VNF (Cmmm)

VNF was built from NbNF (Cmmm; itself made from VO2 by substitution) by replacing Nb by V.

PBEsol: plane-wave DFT (our DFT code), gave the structure
MACE-MPA-0: machine-learned potential, relaxed for itself
r2SCAN: meta-GGA DFT (our DFT code), at the PBEsol geometry
optB88-vdW: plane-wave DFT (VASP), at the PBEsol geometry

Computing times, on virtual CPUs of a shared Intel Xeon (Granite Rapids) server
Method | k-points | One run
PBEsol (our DFT code) | 7×7×12 | 2 min on 1 CPU
optB88-vdW (VASP) | 7×7×12 | not given
r2SCAN (our DFT code) | 7×7×12 | 2.6 min on 1 CPU
HSE06 (our DFT code) | 4×4×7 | 2.1 min on 2 CPUs
MACE-MPA-0 | n/a | under 1 s on 1 CPU
One run is the wall time to compute the 6-atom cell from scratch, at fixed geometry with those k-points, plus any analysis of its bands, orbitals and charges, which differs between methods.

A machine-learned potential finds that this structure, once disturbed, distorts and gains at least 25 meV per atom. The density of states is a broadened average over interpolated bands, and can be 20% or more from the value at the Fermi level itself. PBEsol: This metal's phonons change too much with the k-mesh or smearing to give. Bulk VNF was computed with parallel spins. At its relaxed geometry under PBEsol, the lower of two antiparallel starts ends about 15 meV per magnetic atom lower, so the moment, gap and stability given are not the ground state's.

The crystal is orthorhombic (Cmmm). Its primitive cell in POSCAR format:
VNF
1.0
3.4811 -3.1337 0
3.4811 3.1337 0
0 0 2.8729
N F V
2 2 2
Direct
0.7043 0.2957 0
0.2957 0.7043 0
0.7986 0.7986 0.5
0.2014 0.2014 0.5
0 0 0
0.5 0.5 0.5

Formation energy (eV/atom): PBEsol gives −1.429
Spin moment per atom (μB): PBEsol gives 0.33, r2SCAN gives 0.33, optB88-vdW gives 0.21
Volume per atom (Å³): PBEsol gives 10.45, MACE-MPA-0 gives 11.21
Bulk modulus (GPa): MACE-MPA-0 gives 186
Density of states at E_F (states/eV per atom): PBEsol gives 0.41, r2SCAN gives 0.13, optB88-vdW gives 0.37

It has no band gap in PBEsol, and the states at the Fermi level are mainly V d.

At 0 K, PBEsol finds it unstable in this magnetic order.